Relaxed structures: LiAg7O4

Biaxial strain was applied to LiAg7O4 in the (100) plane. Positive strain is tensile. Indices refer to the conventional cell of the ordered crystal (C2/m). The atoms and the rest of the lattice relaxed, so that the only stress is the imposed one.

LiAg7O4 (C2/m), -1.5% biaxial strain in the (100) plane, relaxed in PBEsol (VASP):
{"group": "C2/m", "cell": {"a": 6.565, "b": 6.693, "c": 8.997, "beta": 90.85}, "sites": [["Ag", "2a", 0, 0, 0], ["Ag", "2b", 0, 0.5, 0], ["Ag", "2d", 0, 0.5, 0.5], ["Ag", "8j", 0.2364, 0.2412, 0.2554], ["Li", "2c", 0, 0, 0.5], ["O", "4i", 0.2247, 0, 0.3926], ["O", "4i", 0.2479, 0, 0.8649]]}

LiAg7O4 (C2/m), +1.5% biaxial strain in the (100) plane, relaxed in PBEsol (VASP):
{"group": "C2/m", "cell": {"a": 6.21, "b": 6.897, "c": 9.271, "beta": 90.47}, "sites": [["Ag", "2a", 0, 0, 0], ["Ag", "2b", 0, 0.5, 0], ["Ag", "2d", 0, 0.5, 0.5], ["Ag", "8j", 0.2372, 0.2416, 0.2541], ["Li", "2c", 0, 0, 0.5], ["O", "4i", 0.2234, 0, 0.381], ["O", "4i", 0.2489, 0, 0.8561]]}

LiAg7O4 (C2/m), +3% biaxial strain in the (100) plane, relaxed in PBEsol (VASP):
{"group": "C2/m", "cell": {"a": 6.056, "b": 6.999, "c": 9.409, "beta": 90.03}, "sites": [["Ag", "2a", 0, 0, 0], ["Ag", "2b", 0, 0.5, 0], ["Ag", "2d", 0, 0.5, 0.5], ["Ag", "8j", 0.238, 0.2418, 0.7463], ["Li", "2c", 0, 0, 0.5], ["O", "4i", 0.2242, 0, 0.6235], ["O", "4i", 0.2493, 0.5, 0.8527]]}

LiAg7O4 (C2/m), +3% biaxial strain in the (100) plane, other dimensions held, relaxed in PBEsol (VASP):
{"group": "C2/m", "cell": {"a": 6.383, "b": 6.999, "c": 9.408, "beta": 90.84}, "sites": [["Ag", "2a", 0, 0, 0], ["Ag", "2b", 0, 0.5, 0], ["Ag", "2d", 0, 0.5, 0.5], ["Ag", "8j", 0.2384, 0.2415, 0.2528], ["Li", "2c", 0, 0, 0.5], ["O", "4i", 0.2262, 0, 0.3808], ["O", "4i", 0.2484, 0, 0.859]]}
